Relaxed structures: YPdAs

Films of YPdAs with (11-20) faces were cut to different thicknesses. Each has the bulk's composition, and bare surfaces. Indices refer to the conventional cell of the ordered crystal (P63mc). The in-plane lattice was held at the bulk's, and all atoms relaxed.

YPdAs (P63mc), relaxed in PBEsol (VASP):
{"group": "P6_3mc", "cell": {"a": 4.284, "c": 7.287}, "sites": [["As", "2b", "1/3", "2/3", 0.7772], ["Pd", "2b", "1/3", "2/3", 0.222], ["Y", "2a", 0, 0, 0.0004]]}

The (11-20) surface of YPdAs (P63mc), 4.3 Å film, relaxed in r2SCAN (VASP):
12
Lattice="7.4511 0 0 0 7.4605 0 0 0 15.1436" pbc="T T F"
Pd 5.589 1.262 6.41
As 1.864 1.49 6.4
As 5.589 5.97 6.4
Pd 1.864 6.199 6.41
Y 0.001 3.73 7.023
Y 3.727 3.73 7.023
Y 0.001 0 8.121
Y 3.727 0 8.121
As 5.589 2.24 8.744
Pd 1.864 2.468 8.734
Pd 5.589 4.992 8.734
As 1.864 5.22 8.744

The (11-20) surface of YPdAs (P63mc), 4.3 Å film, relaxed in PBEsol (VASP):
12
Lattice="7.2871 0 0 0 7.4201 0 0 0 15.1436" pbc="T T F"
Pd 5.466 1.249 6.437
As 1.823 1.448 6.392
As 5.466 5.973 6.392
Pd 1.823 6.171 6.437
Y 0.001 3.71 6.988
Y 3.645 3.71 6.988
Y 0.001 0 8.155
Y 3.645 0 8.155
Pd 1.823 2.461 8.706
Pd 5.466 4.959 8.706
As 5.466 2.263 8.751
As 1.823 5.158 8.751

The (11-20) surface of YPdAs (P63mc), 6.4 Å film, relaxed in r2SCAN (VASP):
18
Lattice="7.4511 0 0 0 7.4605 0 0 0 17.2871" pbc="T T F"
As 1.648 1.499 6.261
As 5.373 5.961 6.261
Pd 5.784 1.024 6.696
Y 3.699 3.627 6.72
Y 7.425 3.834 6.72
Pd 2.059 6.437 6.696
Y 0.11 0.008 8.644
Pd 1.872 2.338 8.644
As 5.569 2.542 8.644
As 1.843 4.918 8.644
Pd 5.597 5.122 8.644
Y 3.836 7.452 8.644
Pd 5.784 1.024 10.591
Y 3.699 3.627 10.568
Y 7.425 3.834 10.568
Pd 2.059 6.437 10.591
As 1.648 1.499 11.026
As 5.373 5.961 11.026

The (11-20) surface of YPdAs (P63mc), 6.4 Å film, relaxed in PBEsol (VASP):
18
Lattice="7.2871 0 0 0 7.4201 0 0 0 17.2871" pbc="T T F"
As 1.439 1.35 6.318
As 5.083 6.07 6.318
Pd 5.96 1.133 6.672
Y 3.551 3.48 6.7
Y 7.195 3.94 6.7
Pd 2.317 6.288 6.672
Y 3.779 0.169 8.644
Pd 1.679 2.337 8.644
As 5.441 2.558 8.644
As 1.797 4.862 8.644
Pd 5.323 5.083 8.644
Y 0.136 7.252 8.644
Pd 5.96 1.133 10.615
Y 3.551 3.48 10.587
Y 7.195 3.94 10.587
Pd 2.317 6.288 10.615
As 1.439 1.35 10.969
As 5.083 6.07 10.969

The (11-20) surface of YPdAs (P63mc), 8.6 Å film, relaxed in r2SCAN (VASP):
24
Lattice="7.4511 0 0 0 7.4605 0 0 0 19.4307" pbc="T T F"
As 1.843 1.506 6.354
As 5.568 5.954 6.354
Pd 5.631 1.055 6.558
Pd 1.906 6.405 6.558
Y 3.707 3.744 6.772
Y 7.432 3.716 6.772
Y 0.015 0.015 8.454
Y 3.741 7.446 8.454
As 5.526 2.509 8.58
As 1.8 4.951 8.58
Pd 1.912 2.423 8.751
Pd 5.638 5.037 8.751
Pd 5.638 1.307 10.68
Pd 1.912 6.153 10.68
As 1.8 1.221 10.851
As 5.526 6.24 10.851
Y 0.015 3.745 10.977
Y 3.741 3.715 10.977
Y 3.707 0.014 12.659
Y 7.432 7.447 12.659
Pd 1.906 2.675 12.872
Pd 5.631 4.786 12.872
As 5.568 2.224 13.076
As 1.843 5.237 13.076

The (11-20) surface of YPdAs (P63mc), 8.6 Å film, relaxed in PBEsol (VASP):
24
Lattice="7.2871 0 0 0 7.4201 0 0 0 19.4307" pbc="T T F"
As 1.667 1.44 6.379
As 5.311 5.98 6.379
Pd 5.66 1.091 6.59
Pd 2.016 6.329 6.59
Y 3.599 3.696 6.754
Y 7.242 3.725 6.754
Y 0.041 0.021 8.503
Y 3.684 7.399 8.503
As 5.315 2.497 8.606
As 1.672 4.923 8.606
Pd 1.942 2.425 8.736
Pd 5.585 4.995 8.736
Pd 5.585 1.285 10.695
Pd 1.942 6.135 10.695
As 1.672 1.213 10.824
As 5.315 6.207 10.824
Y 0.041 3.731 10.928
Y 3.684 3.689 10.928
Y 7.242 0.014 12.677
Y 3.599 7.406 12.677
Pd 2.016 2.619 12.84
Pd 5.66 4.801 12.84
As 5.311 2.27 13.051
As 1.667 5.15 13.051
